Relaxed structures: Ba2BiTaO6

In Ba2BiTaO6, a fraction x of the Ba atoms was replaced by Sr. Every composition used one cell of 10 atoms with 2 of these sites, and the atoms and the lattice relaxed.

Ba2BiTaO6 (R-3), relaxed in optB88-vdW (SIESTA):
{"group": "R-3", "cell": {"a": 6.157, "c": 14.778}, "sites": [["Ba", "6c", 0, 0, 0.2515], ["Bi", "3a", 0, 0, 0], ["O", "18f", 0.0321, 0.458, 0.2447], ["Ta", "3b", 0, 0, 0.5]]}

BaSrBiTaO6 (R3), relaxed in PBEsol (our DFT code):
{"group": "R3", "cell": {"a": 6.029, "c": 14.441}, "sites": [["Ba", "3a", 0, 0, 0.7533], ["Bi", "3a", 0, 0, 0.0035], ["O", "9b", 0.034, 0.4285, 0.2421], ["O", "9b", 0.1188, 0.7482, 0.082], ["Sr", "3a", 0, 0, 0.268], ["Ta", "3a", 0, 0, 0.5028]]}

BaSrBiTaO6 (R3), relaxed in r2SCAN+D3(BJ)-ATM (our DFT code):
{"group": "R3", "cell": {"a": 6.041, "c": 14.477}, "sites": [["Ba", "3a", 0, 0, 0.7529], ["Bi", "3a", 0, 0, 0.0036], ["O", "9b", 0.0351, 0.4316, 0.2423], ["O", "9b", 0.1224, 0.7543, 0.0827], ["Sr", "3a", 0, 0, 0.2657], ["Ta", "3a", 0, 0, 0.5027]]}

BaSrBiTaO6 (R3), relaxed in optB88-vdW (SIESTA):
{"group": "R3", "cell": {"a": 6.116, "c": 14.56}, "sites": [["Ba", "3a", 0, 0, 0.7515], ["Bi", "3a", 0, 0, 0.0024], ["O", "9b", 0.0359, 0.4304, 0.243], ["O", "9b", 0.12, 0.7482, 0.0833], ["Sr", "3a", 0, 0, 0.2652], ["Ta", "3a", 0, 0, 0.5021]]}

Sr2BiTaO6 (R-3), relaxed in r2SCAN+D3(BJ)-ATM (our DFT code):
{"group": "R-3", "cell": {"a": 5.993, "c": 14.187}, "sites": [["Bi", "3a", 0, 0, 0], ["O", "18f", 0.0371, 0.4303, 0.2477], ["Sr", "6c", 0, 0, 0.2588], ["Ta", "3b", 0, 0, 0.5]]}

Sr2BiTaO6 (R-3), relaxed in optB88-vdW (SIESTA):
{"group": "R-3", "cell": {"a": 6.067, "c": 14.298}, "sites": [["Bi", "3a", 0, 0, 0], ["O", "18f", 0.0396, 0.429, 0.2478], ["Sr", "6c", 0, 0, 0.2597], ["Ta", "3b", 0, 0, 0.5]]}
